Relaxed structures: SnHfS3

A uniaxial stress strained SnHfS3 along [010]. Positive strain is tensile. The atoms and the rest of the lattice relaxed, so that the only stress is the imposed one.

SnHfS3 (Pnma), -1% uniaxial strain along [010], relaxed in PBEsol (GPAW):
{"group": "Pnma", "cell": {"a": 9.16, "b": 3.63, "c": 13.699}, "sites": [["Hf", "4c", 0.1615, 0.25, 0.0485], ["S", "4c", 0.0132, 0.25, 0.8912], ["S", "4c", 0.1688, 0.25, 0.4907], ["S", "4c", 0.2316, 0.75, 0.717], ["Sn", "4c", 0.0404, 0.25, 0.6708]]}

SnHfS3 (Pnma), -2% uniaxial strain along [010], relaxed in PBEsol (GPAW):
{"group": "Pnma", "cell": {"a": 9.206, "b": 3.594, "c": 13.716}, "sites": [["Hf", "4c", 0.161, 0.25, 0.0487], ["S", "4c", 0.0142, 0.25, 0.8911], ["S", "4c", 0.1688, 0.25, 0.4909], ["S", "4c", 0.2334, 0.75, 0.7174], ["Sn", "4c", 0.0422, 0.25, 0.6712]]}

SnHfS3 (Pnma), -3% uniaxial strain along [010], relaxed in PBEsol (GPAW):
{"group": "Pnma", "cell": {"a": 9.248, "b": 3.557, "c": 13.726}, "sites": [["Hf", "4c", 0.1606, 0.25, 0.0487], ["S", "4c", 0.015, 0.25, 0.8909], ["S", "4c", 0.1688, 0.25, 0.4909], ["S", "4c", 0.2347, 0.75, 0.7177], ["Sn", "4c", 0.0435, 0.25, 0.6714]]}

SnHfS3 (Pnma), -3% uniaxial strain along [010], other dimensions held, relaxed in PBEsol (GPAW):
{"group": "Pnma", "cell": {"a": 9.121, "b": 3.557, "c": 13.688}, "sites": [["Hf", "4c", 0.1617, 0.25, 0.0492], ["S", "4c", 0.0159, 0.25, 0.8905], ["S", "4c", 0.166, 0.25, 0.4908], ["S", "4c", 0.2328, 0.75, 0.7183], ["Sn", "4c", 0.0381, 0.25, 0.6719]]}
